Relaxed structures: OsB2

One point defect at a time was put into OsB2: B vacancy; H interstitial. The perfect cell has 24 atoms. Its lattice was held, and the atoms relaxed.

A neutral H interstitial in OsB2 (Pmmn), 24-atom cell, relaxed in r2SCAN (VASP):
{"group": "Fmm2", "cell": {"a": 9.384, "b": 11.521, "c": 8.164}, "sites": [["B", "8d", 0.1534, 0, 0.6951], ["B", "8d", 0.1548, 0, 0.1941], ["B", "16e", 0.0964, 0.1253, 0.0556], ["B", "16e", 0.0987, 0.1268, 0.5586], ["B", "16e", 0.1541, 0.2499, 0.6966], ["H", "4a", 0, 0, 0.4171], ["Os", "8b", 0.25, 0.25, 0.4554], ["Os", "8c", 0, 0.1252, 0.2981], ["Os", "8c", 0, 0.1258, 0.7973], ["Os", "8d", 0.2473, 0, 0.9551]]}

A neutral H interstitial in OsB2 (Pmmn), 24-atom cell, relaxed in PBE (VASP):
{"group": "Fmm2", "cell": {"a": 9.404, "b": 11.55, "c": 8.192}, "sites": [["B", "8d", 0.1535, 0, 0.6946], ["B", "8d", 0.1547, 0, 0.1937], ["B", "16e", 0.0963, 0.1253, 0.056], ["B", "16e", 0.0985, 0.1268, 0.559], ["B", "16e", 0.1542, 0.2499, 0.6959], ["H", "4a", 0, 0, 0.42], ["Os", "8b", 0.25, 0.25, 0.4546], ["Os", "8c", 0, 0.1254, 0.2984], ["Os", "8c", 0, 0.1257, 0.7979], ["Os", "8d", 0.2473, 0, 0.9543]]}
